Computed properties of InFePBr (P4mm)

InFePBr was built from InGaPI (P4mm; itself made from InTe by substitution) by replacing Ga by Sc, then replacing I by Br, then replacing Sc by Fe.

Method
We optimised the atoms and lattice with plane-wave rev-vdW-DF2 in VASP, keeping the symmetry. We then ran r2SCAN (VASP) on the result.

Computing times, on virtual CPUs of a shared server
Method | k-points | One run
rev-vdW-DF2 (VASP) | 10×10×4 | 3.4 min on 2 CPUs
r2SCAN (VASP) | 10×10×4 | 12 min on 2 CPUs
One run is the wall time to compute the 4-atom cell from scratch, at fixed geometry with those k-points, plus any analysis of its bands, orbitals and charges, which differs between methods.

A machine-learned potential finds that this structure, once disturbed, distorts and gains at least 255 meV per atom. The density of states is a broadened average over interpolated bands, and can be 20% or more from the value at the Fermi level itself. The formation energy's elemental references include the Br2 molecule and orthorhombic P. The Fermi velocity is from interpolated bands, which at times puts it 10 to 20% too low. Bulk InFePBr was computed with parallel spins. At its relaxed geometry under rev-vdW-DF2, the lower of two antiparallel starts ends within 15 meV per magnetic atom, so the true order is left open.

Properties
Property | rev-vdW-DF2 | r2SCAN
Formation energy (eV/atom) | −0.038 | n/a
Spin moment per atom (μB) | 0.55 | 0.68
Volume per atom (Å³) | 21.84 | n/a
Density of states at E_F (states/eV per atom) | 0.68 | 0.43
Mean Fermi velocity (10⁵ m/s) | 2.7 | 3.3

It has no band gap in rev-vdW-DF2, and the states at the Fermi level are mainly Fe d.

Structure
{"space_group": "P4mm (No. 99)", "abc_angstrom": [3.264, 3.264, 8.197], "angles": [90, 90, 90], "sites": [["P", "1b", 0.5, 0.5, 0.1161], ["Fe", "1a", 0, 0, 0.176], ["In", "1a", 0, 0, 0.4908], ["Br", "1b", 0.5, 0.5, 0.7171]]}